Relaxed structures: PdCoO2

In PdCoO2, one Pd atom in 7 was replaced by Na, Zr or Hf. All runs used one cell of 28 atoms, in which the atoms and the lattice relaxed.

PdCoO2 (R-3m), relaxed in vdW-DF2 (VASP):
{"group": "R-3m", "cell": {"a": 2.938, "c": 18.259}, "sites": [["Co", "3a", 0, 0, 0], ["O", "6c", 0, 0, 0.387], ["Pd", "3b", 0, 0, 0.5]]}

PdCoO2 (R-3m), relaxed in r2SCAN+SOC (our DFT code):
{"group": "R-3m", "cell": {"a": 2.826, "c": 17.751}, "sites": [["Co", "3a", 0, 0, 0], ["O", "6c", 0, 0, 0.3874], ["Pd", "3b", 0, 0, 0.5]]}

Na substituting for Pd in PdCoO2 (R-3m), 1 in 7, relaxed in r2SCAN (our DFT code):
{"group": "R-3", "cell": {"a": 7.496, "c": 17.851}, "sites": [["Co", "3a", 0, 0, 0], ["Co", "18f", 0.0476, 0.2369, 0.6677], ["Na", "3b", 0, 0, 0.5], ["O", "6c", 0, 0, 0.383], ["O", "18f", 0.0479, 0.2399, 0.2785], ["O", "18f", 0.0488, 0.2384, 0.0538], ["Pd", "18f", 0.0431, 0.2349, 0.1662]]}

Na substituting for Pd in PdCoO2 (R-3m), 1 in 7, relaxed in PBEsol (our DFT code):
{"group": "R-3", "cell": {"a": 7.477, "c": 17.726}, "sites": [["Co", "3a", 0, 0, 0], ["Co", "18f", 0.0476, 0.2371, 0.6679], ["Na", "3b", 0, 0, 0.5], ["O", "6c", 0, 0, 0.382], ["O", "18f", 0.0481, 0.2402, 0.2785], ["O", "18f", 0.049, 0.2386, 0.0537], ["Pd", "18f", 0.0434, 0.2344, 0.1662]]}

Na substituting for Pd in PdCoO2 (R-3m), 1 in 7, relaxed in vdW-DF2 (VASP):
{"group": "R-3", "cell": {"a": 7.783, "c": 18.354}, "sites": [["Co", "3b", 0, 0, 0.5], ["Co", "18f", 0.0477, 0.811, 0.1677], ["Na", "3a", 0, 0, 0], ["O", "6c", 0, 0, 0.1171], ["O", "18f", 0.0482, 0.8081, 0.7789], ["O", "18f", 0.0486, 0.8098, 0.5534], ["Pd", "18f", 0.0443, 0.808, 0.6662]]}

Na substituting for Pd in PdCoO2 (R-3m), 1 in 7, relaxed in r2SCAN+SOC (our DFT code):
{"group": "R-3", "cell": {"a": 7.496, "c": 17.853}, "sites": [["Co", "3b", 0, 0, 0.5], ["Co", "18f", 0.0476, 0.8107, 0.1677], ["Na", "3a", 0, 0, 0], ["O", "6c", 0, 0, 0.117], ["O", "18f", 0.0479, 0.808, 0.7785], ["O", "18f", 0.0488, 0.8103, 0.5538], ["Pd", "18f", 0.0431, 0.8082, 0.6662]]}

Na substituting for Pd in PdCoO2 (R-3m), 1 in 7, relaxed in HSE06 (our DFT code):
{"group": "R-3", "cell": {"a": 7.503, "c": 17.721}, "sites": [["Co", "3b", 0, 0, 0.5], ["Co", "18f", 0.0477, 0.8108, 0.1677], ["Na", "3a", 0, 0, 0], ["O", "6c", 0, 0, 0.1173], ["O", "18f", 0.0477, 0.8078, 0.7785], ["O", "18f", 0.0482, 0.8101, 0.554], ["Pd", "18f", 0.0415, 0.8073, 0.6663]]}

Zr substituting for Pd in PdCoO2 (R-3m), 1 in 7, relaxed in r2SCAN (our DFT code):
{"group": "R-3", "cell": {"a": 7.498, "c": 18.016}, "sites": [["Co", "3a", 0, 0, 0], ["Co", "18f", 0.0477, 0.2397, 0.6683], ["O", "6c", 0, 0, 0.3861], ["O", "18f", 0.0481, 0.2404, 0.2791], ["O", "18f", 0.0487, 0.2392, 0.0535], ["Pd", "18f", 0.0479, 0.2439, 0.1664], ["Zr", "3b", 0, 0, 0.5]]}

Zr substituting for Pd in PdCoO2 (R-3m), 1 in 7, relaxed in PBEsol (our DFT code):
{"group": "R-3", "cell": {"a": 7.471, "c": 17.875}, "sites": [["Co", "3b", 0, 0, 0.5], ["Co", "18f", 0.0477, 0.808, 0.1683], ["O", "6c", 0, 0, 0.1143], ["O", "18f", 0.0481, 0.8077, 0.7791], ["O", "18f", 0.0486, 0.8095, 0.5535], ["Pd", "18f", 0.0476, 0.8045, 0.6664], ["Zr", "3a", 0, 0, 0]]}

Zr substituting for Pd in PdCoO2 (R-3m), 1 in 7, relaxed in vdW-DF2 (VASP):
{"group": "R-3", "cell": {"a": 7.786, "c": 18.511}, "sites": [["Co", "3b", 0, 0, 0.5], ["Co", "18f", 0.0477, 0.8081, 0.1681], ["O", "6c", 0, 0, 0.1126], ["O", "18f", 0.048, 0.8088, 0.5532], ["O", "18f", 0.0482, 0.808, 0.7796], ["Pd", "18f", 0.0489, 0.8037, 0.6665], ["Zr", "3a", 0, 0, 0]]}

Zr substituting for Pd in PdCoO2 (R-3m), 1 in 7, relaxed in r2SCAN+SOC (our DFT code):
{"group": "R-3", "cell": {"a": 7.498, "c": 18.017}, "sites": [["Co", "3a", 0, 0, 0], ["Co", "18f", 0.0477, 0.2398, 0.6683], ["O", "6c", 0, 0, 0.3861], ["O", "18f", 0.048, 0.2403, 0.2791], ["O", "18f", 0.0486, 0.2392, 0.0535], ["Pd", "18f", 0.0478, 0.2438, 0.1664], ["Zr", "3b", 0, 0, 0.5]]}

Zr substituting for Pd in PdCoO2 (R-3m), 1 in 7, relaxed in HSE06 (our DFT code):
{"group": "R-3", "cell": {"a": 7.502, "c": 17.875}, "sites": [["Co", "3a", 0, 0, 0], ["Co", "18f", 0.0477, 0.2399, 0.6683], ["O", "6c", 0, 0, 0.3858], ["O", "18f", 0.0482, 0.2409, 0.2792], ["O", "18f", 0.0491, 0.2395, 0.0534], ["Pd", "18f", 0.0485, 0.2448, 0.1664], ["Zr", "3b", 0, 0, 0.5]]}

Hf substituting for Pd in PdCoO2 (R-3m), 1 in 7, relaxed in r2SCAN (our DFT code):
{"group": "R-3", "cell": {"a": 7.493, "c": 18.001}, "sites": [["Co", "3a", 0, 0, 0], ["Co", "18f", 0.0477, 0.2397, 0.6682], ["Hf", "3b", 0, 0, 0.5], ["O", "6c", 0, 0, 0.3869], ["O", "18f", 0.048, 0.2402, 0.2792], ["O", "18f", 0.0486, 0.2393, 0.0535], ["Pd", "18f", 0.0488, 0.2448, 0.1665]]}

Hf substituting for Pd in PdCoO2 (R-3m), 1 in 7, relaxed in PBEsol (our DFT code):
{"group": "R-3", "cell": {"a": 7.466, "c": 17.868}, "sites": [["Co", "3a", 0, 0, 0], ["Co", "18f", 0.0477, 0.2397, 0.6683], ["Hf", "3b", 0, 0, 0.5], ["O", "6c", 0, 0, 0.3863], ["O", "18f", 0.0481, 0.2402, 0.2791], ["O", "18f", 0.0485, 0.2392, 0.0536], ["Pd", "18f", 0.0484, 0.2438, 0.1664]]}

Hf substituting for Pd in PdCoO2 (R-3m), 1 in 7, relaxed in vdW-DF2 (VASP):
{"group": "R-3", "cell": {"a": 7.779, "c": 18.494}, "sites": [["Co", "3b", 0, 0, 0.5], ["Co", "18f", 0.0477, 0.808, 0.168], ["Hf", "3a", 0, 0, 0], ["O", "6c", 0, 0, 0.1116], ["O", "18f", 0.0479, 0.8086, 0.5532], ["O", "18f", 0.0482, 0.8082, 0.7797], ["Pd", "18f", 0.0498, 0.8036, 0.6665]]}

Hf substituting for Pd in PdCoO2 (R-3m), 1 in 7, relaxed in r2SCAN+SOC (our DFT code):
{"group": "R-3", "cell": {"a": 7.493, "c": 18.001}, "sites": [["Co", "3a", 0, 0, 0], ["Co", "18f", 0.0477, 0.2397, 0.6681], ["Hf", "3b", 0, 0, 0.5], ["O", "6c", 0, 0, 0.3869], ["O", "18f", 0.048, 0.2401, 0.2792], ["O", "18f", 0.0485, 0.2392, 0.0535], ["Pd", "18f", 0.0488, 0.2448, 0.1665]]}

Hf substituting for Pd in PdCoO2 (R-3m), 1 in 7, relaxed in HSE06 (our DFT code):
{"group": "R-3", "cell": {"a": 7.499, "c": 17.867}, "sites": [["Co", "3a", 0, 0, 0], ["Co", "18f", 0.0477, 0.2399, 0.6682], ["Hf", "3b", 0, 0, 0.5], ["O", "6c", 0, 0, 0.3862], ["O", "18f", 0.0482, 0.2407, 0.2792], ["O", "18f", 0.049, 0.2395, 0.0534], ["Pd", "18f", 0.049, 0.2453, 0.1664]]}
